IrCo2Pt3 (P4/mmm)

This crystal was modelled from RhCo2Pt3 (P4/mmm; itself made from CoPt by substitution) by replacing Rh by Ir.

How was it computed?
We optimised the atoms and lattice with plane-wave PBE in VASP, keeping the symmetry. We then ran r2SCAN (our DFT code) on the result. For comparison we relaxed it with the machine-learned potential MACE-MPA-0.

Computing times, on virtual CPUs of a shared Intel Xeon (Granite Rapids) server
Method | k-points | One run
PBE (VASP) | 15×15×4 | not given
r2SCAN (our DFT code) | 15×15×4 | 87 s on 4 CPUs
MACE-MPA-0 | n/a | under 1 s on 1 CPU
One run is the wall time to compute the 6-atom cell from scratch, at fixed geometry with those k-points, plus any analysis of its bands, orbitals and charges, which differs between methods.

The density of states is a broadened average over interpolated bands, and can be 20% or more from the value at the Fermi level itself. Bulk IrCo2Pt3 was computed with parallel spins. At its relaxed geometry under PBE, the lower of two antiparallel starts ends within 15 meV per magnetic atom, so the true order is left open.

What does the calculation predict?
Property | Method and value
Formation energy (eV/atom) | PBE gives −0.012, MACE-MPA-0 gives −0.006
Spin moment per atom (μB) | PBE gives 0.76, r2SCAN gives 0.82
Volume per atom (Å³) | PBE gives 14.02, MACE-MPA-0 gives 14.07
Bulk modulus (GPa) | MACE-MPA-0 gives 260
Density of states at E_F (states/eV per atom) | PBE gives 1.25, r2SCAN gives 0.99

It has no band gap in PBE, and the states at the Fermi level are mainly Co d, Pt d and Ir d.

What is known of its stability?
At 0 K, MACE-MPA-0 finds no imaginary vibration at the zone centre.

Where are the atoms?
Tetragonal, P4/mmm (No. 123), with a = 2.717 Å, c = 11.393 Å
Co 2g (0, 0, 0.3378)
Ir 1a (0, 0, 0)
Pt 2h (1/2, 1/2, 0.1775), 1d (1/2, 1/2, 1/2)